Relaxed structures: Hf2TaSe3Te3

One point defect at a time was put into Hf2TaSe3Te3: Te vacancy (next to 2 Hf and 1 Ta); Ta-on-Hf antisite (next to 2 Se and 4 Te). The perfect cell has 27 atoms. Its lattice was held, and the atoms relaxed.

A neutral Te vacancy (next to 2 Hf and 1 Ta) in Hf2TaSe3Te3 (Cm), 27-atom cell, relaxed in r2SCAN+D3(BJ):
26
Lattice="-7.3678 -5.6434 0.0999 7.3678 -5.6434 -0.0999 -2.9426 0 8.8243" pbc="T T T"
Te 2.592 -7.525 1.196
Te 2.43 -3.68 1.259
Te -4.938 -5.726 1.359
Te -1.016 -9.498 1.801
Te -1.016 -5.551 1.801
Ta 1.556 -5.714 3.041
Ta -5.812 -3.691 3.141
Ta -5.552 -7.525 3.436
Se 3.888 -5.669 4.11
Se -3.48 -3.737 4.21
Se -3.228 -7.525 4.315
Se 0.529 -3.746 4.487
Se 0.528 -7.525 4.572
Se -6.838 -5.66 4.587
Hf 2.93 -3.739 5.68
Hf 2.92 -7.525 5.767
Hf -4.438 -5.667 5.78
Se -1.978 -9.305 7.029
Se -1.978 -5.744 7.029
Se -2.081 -1.881 7.136
Te 1.804 -5.638 7.595
Te -5.584 -7.525 7.65
Te -5.564 -3.768 7.695
Hf -2.885 -11.083 8.518
Hf -2.885 -3.966 8.518
Hf -2.985 -7.525 8.778

A neutral Te vacancy (next to 2 Hf and 1 Ta) in Hf2TaSe3Te3 (Cm), 27-atom cell, relaxed in rVV10:
26
Lattice="-7.3866 -5.7093 0.063 7.3866 -5.7093 -0.063 -2.905 0 8.894" pbc="T T T"
Te 2.624 -7.612 1.214
Te -4.935 -5.786 1.339
Te 2.452 -3.73 1.276
Te -1.024 -9.618 1.827
Te -1.024 -5.607 1.827
Ta 1.594 -5.797 3.107
Ta -5.793 -3.718 3.17
Ta -5.549 -7.612 3.435
Se 3.964 -5.728 4.157
Se -3.423 -3.787 4.22
Se -3.189 -7.612 4.319
Se 0.518 -3.783 4.549
Se 0.509 -7.612 4.646
Se -6.869 -5.732 4.612
Hf 2.963 -7.612 5.828
Hf -4.425 -5.726 5.814
Hf 2.961 -3.79 5.751
Se -1.922 -9.409 7.067
Se -1.922 -5.816 7.067
Se -2.017 -1.903 7.168
Te -5.593 -7.612 7.705
Te 1.817 -5.71 7.689
Te -5.57 -3.806 7.752
Hf -2.852 -11.216 8.568
Hf -2.852 -4.009 8.568
Hf -2.965 -7.612 8.85

A neutral Ta-on-Hf antisite (next to 2 Se and 4 Te) in Hf2TaSe3Te3 (Cm), 27-atom cell, relaxed in r2SCAN+D3(BJ):
27
Lattice="-7.3678 -5.6434 0.0999 7.3678 -5.6434 -0.0999 -2.9426 0 8.8243" pbc="T T T"
Ta -7.274 -5.643 0.344
Te 2.58 -7.536 1.193
Te -4.646 -5.643 1.176
Te 2.58 -3.751 1.193
Te -1.033 -5.643 1.837
Te -1.109 -9.403 1.871
Te -1.109 -1.884 1.871
Ta -5.892 -7.374 2.916
Ta -5.892 -3.913 2.916
Ta 1.48 -5.643 3.037
Se 3.873 -5.643 4.097
Se -3.508 -7.516 4.184
Se -3.508 -3.771 4.184
Se 0.63 -7.564 4.481
Se 0.63 -3.723 4.481
Se -6.782 -5.643 4.635
Hf -4.389 -5.643 5.766
Hf -4.365 -9.408 5.851
Hf -4.365 -1.879 5.851
Se -2.058 -5.643 7.133
Se -2.073 -9.492 7.211
Se -2.073 -1.794 7.211
Te -5.551 -7.539 7.635
Te 1.92 -5.643 7.618
Te -5.551 -3.748 7.635
Hf -2.907 -7.551 8.757
Hf -2.907 -3.736 8.757

A neutral Ta-on-Hf antisite (next to 2 Se and 4 Te) in Hf2TaSe3Te3 (Cm), 27-atom cell, relaxed in rVV10:
27
Lattice="-7.3866 -5.7093 0.063 7.3866 -5.7093 -0.063 -2.905 0 8.894" pbc="T T T"
Ta -7.303 -5.709 0.287
Te -4.643 -5.709 1.147
Te 2.612 -7.623 1.216
Te 2.612 -3.795 1.216
Te -1.123 -9.513 1.895
Te -1.051 -5.709 1.858
Te -1.123 -1.905 1.895
Ta -5.889 -7.454 2.936
Ta -5.889 -3.965 2.936
Ta 1.49 -5.709 3.09
Se 3.937 -5.709 4.141
Se -3.459 -7.604 4.188
Se -3.459 -3.814 4.188
Se 0.616 -7.656 4.558
Se 0.616 -3.763 4.558
Se -6.822 -5.709 4.681
Hf -4.37 -5.709 5.787
Hf -4.346 -9.516 5.874
Hf -4.346 -1.902 5.874
Se -2.01 -9.603 7.242
Se -1.994 -5.709 7.17
Se -2.01 -1.816 7.242
Te -5.546 -7.626 7.688
Te 1.935 -5.709 7.707
Te -5.546 -3.792 7.688
Hf -2.86 -7.642 8.821
Hf -2.86 -3.777 8.821
